Relaxed structures: HfN

Biaxial strain was applied to HfN in the (001) plane. Positive strain is tensile. The atoms and the rest of the lattice relaxed, so that the only stress is the imposed one.

HfN (Fm-3m), +0.5% biaxial strain in the (001) plane, relaxed in LDA (VASP):
{"group": "I4/mmm", "cell": {"a": 3.172, "c": 4.456}, "sites": [["Hf", "2a", 0, 0, 0], ["N", "2b", 0, 0, 0.5]]}

HfN (Fm-3m), +1% biaxial strain in the (001) plane, relaxed in LDA (VASP):
{"group": "I4/mmm", "cell": {"a": 3.188, "c": 4.449}, "sites": [["Hf", "2a", 0, 0, 0], ["N", "2b", 0, 0, 0.5]]}

HfN (Fm-3m), +1.5% biaxial strain in the (001) plane, relaxed in LDA (VASP):
{"group": "I4/mmm", "cell": {"a": 3.204, "c": 4.443}, "sites": [["Hf", "2a", 0, 0, 0], ["N", "2b", 0, 0, 0.5]]}

HfN (Fm-3m), +1.5% biaxial strain in the (001) plane, other dimensions held, relaxed in LDA (VASP):
{"group": "I4/mmm", "cell": {"a": 3.204, "c": 4.464}, "sites": [["Hf", "2a", 0, 0, 0], ["N", "2b", 0, 0, 0.5]]}
